Monoclinic C6HI2N3O6 from first principles

This crystal was derived from C6HBr2N3O6 (C2) by replacing Br by I.

Method
VASP relaxed the cell in HSE06+D3, with PBE PAW potentials (H, C, N, O, I_GW), a 520 eV cutoff, Gaussian smearing of 0.02 eV, 25% exact exchange screened at 0.2 1/Å, and energies, forces and stresses corrected to twice the k-points along each axis by r2SCAN's change. A copy was also relaxed with r2SCAN+D3(BJ) (our DFT code).

Computing times, on virtual CPUs of a shared AMD EPYC server
Method | k-points | One run
HSE06+D3 (VASP) | 3×3×3 | not given
r2SCAN+D3(BJ) (our DFT code) | 3×3×3 | 65 s on 1 CPU
r2SCAN+rVV10 (our DFT code) | 3×3×3 | 62 s on 1 CPU
rMGGAC (VASP) | 3×3×3 | not given
PBE0 (VASP) | 2×2×2 | not given
One run is the wall time to compute the 18-atom cell from scratch, at fixed geometry with those k-points, plus any analysis of its bands, orbitals and charges, which differs between methods. Semilocal runs correct the energies, forces and stresses of HSE06+D3 (VASP) for a coarse k-mesh, and a single run's time leaves them out.

Spin-orbit coupling is left out of the properties listed below, though the crystal holds I. The formation energy's elemental references include diamond-cubic C and the I2 molecule. HSE06+D3 (VASP): In tests on layered crystals, this functional mostly had a layer's own lattice within 1%, but put the layers 2 to 3% too far apart. The HSE06+D3 k-mesh is coarse, which can put its gap about 0.05 eV off.

Properties
Property | Method and value
Band gap (eV) | HSE06+D3 gives 3.05, r2SCAN+D3(BJ) gives 2.15
Formation energy (eV/atom) | r2SCAN+D3(BJ) gives −0.020
Volume per atom (Å³) | HSE06+D3 gives 15.70, r2SCAN+D3(BJ) gives 15.15

In HSE06+D3 the gap is indirect; the valence edge is mainly I p.

Stability
At 0 K, rVV10 in our DFT code finds no imaginary vibration at the zone centre.

Structure
data_C6HI2N3O6
_symmetry_space_group_name_H-M 'C2'
_symmetry_Int_Tables_number 5
_cell_length_a 10.495
_cell_length_b 8.245
_cell_length_c 6.597
_cell_angle_alpha 90
_cell_angle_beta 98.04
_cell_angle_gamma 90
loop_
_atom_site_label
_atom_site_fract_x
_atom_site_fract_y
_atom_site_fract_z
H1 0 0.5111 0.5
C1 0 0.0487 0.5
C2 0.0689 0.1264 0.3622
C3 0.0652 0.2961 0.3656
C4 0 0.3799 0.5
N1 0.1295 0.3969 0.2289
N2 0 0.8696 0.5
O1 0.1428 0.341 0.061
O2 0.1644 0.5317 0.2887
O3 0.4193 0.3025 0.3779
I1 0.1765 0.9917 0.1823